Computed properties of CaAu2AgZn2 (P-3m1)

This crystal was modelled from SrAu2AgZn2 (P-3m1) by replacing Sr by Ca.

r2SCAN: meta-GGA DFT (our DFT code), gave the structure
PBEsol: plane-wave DFT (our DFT code), relaxed for itself

Computing times, on virtual CPUs of a shared AMD EPYC server
Method | k-points | One run
r2SCAN (our DFT code) | 9×9×5 | 36 s on 1 CPU
PBEsol (our DFT code) | 9×9×5 | 26 s on 1 CPU
mBEEF (VASP) | 9×9×5 | not given
rSCAN (VASP) | 9×9×5 | not given
HSE06 (our DFT code) | 7×7×4 | 78 s on 2 CPUs
HSEsol (our DFT code) | 7×7×4 | 76 s on 2 CPUs
One run is the wall time to compute the 6-atom cell from scratch, at fixed geometry with those k-points, plus any analysis of its bands, orbitals and charges, which differs between methods.

The plasma energy is the unscreened one, from the bands' slopes on the Fermi surface, which was sampled on a fine grid of its own, and not on the k-mesh. It is not the plasmon's energy, which is shifted by transitions between bands. Among metals that have been measured, Drude fits to optical data mostly come within 10% of such values for simple and noble metals. They are up to about 40% lower for transition metals and their compounds, and lower still for strongly correlated ones. The mean over directions is a root mean square. Spin-orbit coupling can matter with Au: in tests on metals with 5d elements, it lowered the plasma energy by 5% typically and 17% at most. The product ρλ of resistivity and mean free path follows from the Fermi surface alone, which was sampled on a fine grid of its own, and not on the k-mesh. It assumes one mean free path λ for all electrons, and gives neither ρ nor λ by itself. The smaller it is, the less resistivity a thin film's or wire's surfaces add. As a guide to real films it is rough: among metals that have been measured, fits to resistivity against thickness match it for some, and are larger for most, at times tenfold. The mean over directions is a harmonic one, and can be far from the value in any one direction: here the values in the basal plane and along c differ by a factor of up to 1.9. Spin-orbit coupling can matter with Au: in tests on W and Pt, it raised ρλ by 10 to 25%.

Formation energy (eV/atom): r2SCAN gives −0.447, PBEsol gives −0.414
Volume per atom (Å³): r2SCAN gives 19.04, PBEsol gives 18.47
Drude plasma energy (mean over directions), in eV: r2SCAN gives 6.18, PBEsol gives 6.23
Resistivity times mean free path, ρλ (mean over directions), in 10⁻¹⁶ Ω m²: r2SCAN gives 12.7, PBEsol gives 12.2

It has no band gap in r2SCAN. It has none in HSE06 or HSEsol either.

At 0 K, PBEsol finds an imaginary vibration in a supercell of 192 atoms, which may only come from too few k-points, though PBEsol in the program VASP finds no imaginary vibration at the zone centre.

The crystal is trigonal (P-3m1). Its primitive cell in fractional coordinates:
a, b, c = 4.481, 4.481, 6.572 Å; α, β, γ = 90°, 90°, 120°
Zn 0.3333 0.6667 0.6913
Zn 0.6667 0.3333 0.3087
Ca 0 0 0
Ag 0 0 0.5
Au 0.3333 0.6667 0.2763
Au 0.6667 0.3333 0.7237